Relaxed structures: HfTiSi2

In HfTiSi2, every Hf atom was replaced by V, Zr or Ta. Each began in the structure of HfTiSi2, and the atoms and the lattice relaxed within its symmetry.

ZrTiSi2 (P21/m), relaxed in PBE (VASP):
{"group": "P2_1/m", "cell": {"a": 5.183, "b": 3.724, "c": 6.811, "beta": 91.18}, "sites": [["Si", "2e", 0.1497, 0.25, 0.4648], ["Si", "2e", 0.3634, 0.25, 0.9502], ["Ti", "2e", 0.3743, 0.75, 0.6763], ["Zr", "2e", 0.1295, 0.75, 0.1783]]}

TaTiSi2 (P21/m), held on the lattice of HfTiSi2, relaxed in PBE (VASP):
{"group": "P2_1/m", "cell": {"a": 5.142, "b": 3.715, "c": 6.749, "beta": 90.97}, "sites": [["Si", "2e", 0.1464, 0.25, 0.4584], ["Si", "2e", 0.359, 0.25, 0.9513], ["Ta", "2e", 0.1284, 0.75, 0.1764], ["Ti", "2e", 0.3748, 0.75, 0.6765]]}
